Relaxed structures: Na2Li2HfO4

In Na2Li2HfO4, every Hf atom was replaced by Ti, Zr or Sn. Each began in the structure of Na2Li2HfO4, and the atoms and the lattice relaxed within its symmetry.

Na2Li2HfO4 (C2/m), relaxed in LDA (SIESTA):
{"group": "C2/m", "cell": {"a": 10.76, "b": 3.155, "c": 7.632, "beta": 127.37}, "sites": [["Hf", "2a", 0, 0, 0], ["Li", "4i", 0.1544, 0.5, 0.3846], ["Na", "4i", 0.1749, 0, 0.782], ["O", "4i", 0.0634, 0.5, 0.8861], ["O", "4i", 0.2143, 0, 0.3025]]}

Na2Li2TiO4 (C2/m), unstable to distortion according to a learned potential, relaxed in LDA (SIESTA):
{"group": "C2/m", "cell": {"a": 10.613, "b": 3.032, "c": 7.474, "beta": 128.23}, "sites": [["Li", "4i", 0.1509, 0.5, 0.3793], ["Na", "4i", 0.1744, 0, 0.786], ["O", "4i", 0.062, 0.5, 0.8908], ["O", "4i", 0.2091, 0, 0.2939], ["Ti", "2a", 0, 0, 0]]}

Na2Li2ZrO4 (C2/m), relaxed in LDA (SIESTA):
{"group": "C2/m", "cell": {"a": 10.775, "b": 3.188, "c": 7.67, "beta": 127.43}, "sites": [["Li", "4i", 0.1546, 0.5, 0.3842], ["Na", "4i", 0.1742, 0, 0.7811], ["O", "4i", 0.0637, 0.5, 0.8851], ["O", "4i", 0.216, 0, 0.3046], ["Zr", "2a", 0, 0, 0]]}

Na2Li2SnO4 (C2/m), relaxed in LDA (SIESTA):
{"group": "C2/m", "cell": {"a": 10.784, "b": 3.174, "c": 7.668, "beta": 127.6}, "sites": [["Li", "4i", 0.1549, 0.5, 0.3838], ["Na", "4i", 0.1771, 0, 0.7852], ["O", "4i", 0.065, 0.5, 0.8818], ["O", "4i", 0.2152, 0, 0.3045], ["Sn", "2a", 0, 0, 0]]}

Na2Li2TiO4 (C2/m), held on the lattice of Na2Li2HfO4, relaxed in r2SCAN (our DFT code):
{"group": "C2/m", "cell": {"a": 10.943, "b": 3.198, "c": 7.747, "beta": 127.8}, "sites": [["Li", "4i", 0.1517, 0.5, 0.3713], ["Na", "4i", 0.1815, 0, 0.7942], ["O", "4i", 0.0608, 0.5, 0.895], ["O", "4i", 0.2021, 0, 0.2873], ["Ti", "2a", 0, 0, 0]]}

Na2Li2TiO4 (C2/m), held on the lattice of Na2Li2HfO4, relaxed in LDA (SIESTA):
{"group": "C2/m", "cell": {"a": 10.76, "b": 3.155, "c": 7.636, "beta": 127.42}, "sites": [["Li", "4i", 0.1497, 0.5, 0.374], ["Na", "4i", 0.1811, 0, 0.7937], ["O", "4i", 0.0619, 0.5, 0.895], ["O", "4i", 0.2028, 0, 0.2882], ["Ti", "2a", 0, 0, 0]]}
